Trigonal BiPCr2O6 from first principles

This crystal was derived from BiCrO3 (R32; itself made from Cr2O3 by substitution) by replacing 50% of the Bi by Sb in an ordered pattern, then replacing Sb by P.

Quantum ESPRESSO relaxed the cell in PBE, with GBRV 1.5 ultrasoft PBE pseudopotentials, cutoffs of 50 Ry for the orbitals and 400 Ry for the density, and Gaussian smearing of 0.02 eV. That geometry also served for rVV10+U (VASP; U = 3.7 eV on Cr d).

Computing times, on virtual CPUs of a shared server
Method | k-points | One run
PBE (Quantum ESPRESSO) | 5×5×5 | 3.4 min on 4 CPUs
rVV10+U (VASP) | 5×5×5 | not given
r2SCAN (VASP) | 5×5×5 | not given
One run is the wall time to compute the 10-atom cell from scratch, at fixed geometry with those k-points, plus any analysis of its bands, orbitals and charges, which differs between methods.

An atom moved by 1.0 Å as the cell relaxed, so its bonds may not be those that it was built with. Spin-orbit coupling is left out of the properties listed below, though the crystal holds Bi. The formation energy's elemental references include orthorhombic P. Bulk BiPCr2O6 was computed with parallel spins. At its relaxed geometry under PBE, one antiparallel start ends about 60 meV per magnetic atom lower, so the moment, gap and stability given are not the ground state's.

The crystal is trigonal (R3). Its primitive cell in JSON:
{"lattice_angstrom": [[2.647, 1.5283, 5.1586], [-2.647, 1.5283, 5.1586], [0.0, -3.0565, 5.1586]], "species": ["O", "O", "O", "O", "O", "O", "Cr", "Cr", "P", "Bi"], "fractional": [[0.4021, 0.9897, 0.5861], [0.9897, 0.5861, 0.4021], [0.5861, 0.4021, 0.9897], [0.2664, 0.3681, 0.8268], [0.8268, 0.2664, 0.3681], [0.3681, 0.8268, 0.2664], [0.3945, 0.3945, 0.3945], [0.5915, 0.5915, 0.5915], [0.1225, 0.1225, 0.1225], [0.9523, 0.9523, 0.9523]]}

At 0 K, the machine-learned potential PET-OMat-S finds no imaginary vibration in a supercell of 80 atoms.

Property | PBE | rVV10+U
Band gap (eV) | 0.35 | 1.36
Formation energy (eV/atom) | −1.530 | n/a
Spin moment per atom (μB) | 0.60 | 0.60
Volume per atom (Å³) | 12.52 | n/a

In PBE the valence edge is mainly Cr d and O p; the conduction edge is mainly Cr d.